Computed properties of BaPtO2 (Cmcm)

This crystal was modelled from BaNiO2 (Cmcm) by replacing Ni by Pt.

How was it computed?
We optimised the atoms and lattice with plane-wave r2SCAN in our DFT code, keeping the symmetry. For comparison we relaxed it with the hybrid HSE06 (our DFT code) and PBEsol (our DFT code).

Computing times, on virtual CPUs of a shared AMD EPYC server
Method | k-points | One run
r2SCAN (our DFT code) | 8×8×8 | 95 s on 1 CPU
r2SCAN (VASP) | 8×8×8 | not given
PBEsol (our DFT code) | 8×8×8 | 64 s on 1 CPU
r2SCAN+rVV10 (our DFT code) | 8×8×8 | 81 s on 2 CPUs
r2SCAN0 (our DFT code) | 3×3×3 | 40 s on 1 CPU
HSE06 (our DFT code) | 8×8×8 | 57 s on 8 CPUs
One run is the wall time to compute the 8-atom cell from scratch, at fixed geometry with those k-points, plus any analysis of its bands, orbitals and charges, which differs between methods. Semilocal runs correct the energies, forces and stresses of r2SCAN0 (our DFT code) for a coarse k-mesh, and a single run's time leaves them out.

A machine-learned potential finds that this structure, once disturbed, distorts and gains at least 51 meV per atom. Spin-orbit coupling is left out of the properties listed below, though the crystal holds Pt.

Where are the atoms?
The crystal is orthorhombic (Cmcm). Its primitive cell in extended XYZ format, in Å:
8
Lattice="2.8895 -4.5453 0 2.8895 4.5453 0 0 0 5.5577" pbc="T T T"
O 1.314 0.744 4.168
O 4.465 -0.744 1.389
O 1.314 -0.744 1.389
O 4.465 0.744 4.168
Pt 0 0 2.779
Pt 0 0 0
Ba 2.89 -1.408 4.168
Ba 2.89 1.408 1.389

Ba has 4 O at 2.67 to 2.73 Å; Pt has 4 O at 2.05 Å.

What is known of its stability?
At 0 K, r2SCAN finds it unstable, with imaginary vibration at the zone centre (down to 56i cm⁻¹).

What does the calculation predict?
Property | r2SCAN | HSE06 | PBEsol
Band gap (eV) | 1.06 | 2.17 | 0.62
Formation energy (eV/atom) | −1.759 | −1.662 | −1.618
Volume per atom (Å³) | 18.25 | 18.40 | 17.76
Harmonic-mean electron mass (m_e) | 0.536 | 0.762 | 0.360
Highest TO phonon at Γ (cm⁻¹) | 555 | 571 | 554

In r2SCAN the gap is direct; the valence edge is mainly Pt d; the conduction edge is mainly Ba d and Pt p. BEEF-vdW in the program VASP disagrees on the harmonic-mean electron mass, giving 1.083 m_e. r2SCAN0 typically makes a semiconductor's gap 0.7 eV too wide. The hybrid r2SCAN0 in our DFT code disagrees on the band gap, giving 2.82 eV.